Computed properties of Ta3SiC4 (P-43m)

This crystal was modelled from SiC (F-43m) by replacing 75% of the Si by Ta in an ordered pattern.

How was it computed?
We optimised the atoms and lattice with plane-wave PBEsol in VASP, keeping the symmetry. For comparison we relaxed it with the machine-learned potential PET-OMAD-S.

Computing times, on virtual CPUs of a shared server
Method | k-points | One run
PBEsol (VASP) | 8×8×8 | 2.1 min on 1 CPU
MS2 (VASP) | 8×8×8 | 3.6 min on 2 CPUs
PET-OMAD-S | n/a | under 1 s on 1 CPU
One run is the wall time to compute the 8-atom cell from scratch, at fixed geometry with those k-points, plus any analysis of its bands, orbitals and charges, which differs between methods.

The density of states is a broadened average over interpolated bands, and can be 20% or more from the value at the Fermi level itself. The formation energy's elemental references include diamond-cubic C. The k-mesh alone can make changes of about 3% in the density of states, so its trend here is hardly resolved.

Where are the atoms?
The crystal is cubic (P-43m). Its primitive cell in POSCAR format:
Ta3SiC4
1.0
0 3.3266 -3.3266
0 3.3266 3.3266
4.7046 0 0
C Ta Si
4 3 1
Direct
0.9848 0.9848 0.0152
0.9848 0.5152 0.4848
0.5152 0.9848 0.4848
0.5152 0.5152 0.0152
0.25 0.25 0.25
0.25 0.75 0.75
0.75 0.25 0.75
0.75 0.75 0.25

What does the calculation predict?
Property | PBEsol | PET-OMAD-S
Formation energy (eV/atom) | 0.140 | 0.080
Volume per atom (Å³) | 13.02 | 12.97
Bulk modulus (GPa) | 220 | 220
Density of states at E_F (states/eV per atom) | 0.54 | n/a
Shear modulus (GPa) | 69 | 70
Highest phonon at Γ (cm⁻¹) | 722 | 731

It has no band gap in PBEsol, and the states at the Fermi level are mainly Ta d.

What is known of its stability?
At 0 K, PBEsol finds no imaginary vibration at the zone centre. In PBEsol it is unstable against its elements.